Relaxed structures: In5P2Sb3

In In5P2Sb3, every P atom was replaced by N or As. Each began in the structure of In5P2Sb3, and the atoms and the lattice relaxed within its symmetry.

In5As2Sb3 (R3m), held on the lattice of In5P2Sb3, relaxed in PBEsol (Quantum ESPRESSO) (doubtful):
{"group": "R3m", "cell": {"a": 4.423, "c": 54.329}, "sites": [["As", "3a", 0, 0, 0.4526], ["As", "3a", 0, 0, 0.8481], ["In", "3a", 0, 0, 0.0017], ["In", "3a", 0, 0, 0.1954], ["In", "3a", 0, 0, 0.4047], ["In", "3a", 0, 0, 0.5987], ["In", "3a", 0, 0, 0.7999], ["Sb", "3a", 0, 0, 0.0526], ["Sb", "3a", 0, 0, 0.2467], ["Sb", "3a", 0, 0, 0.6497]]}
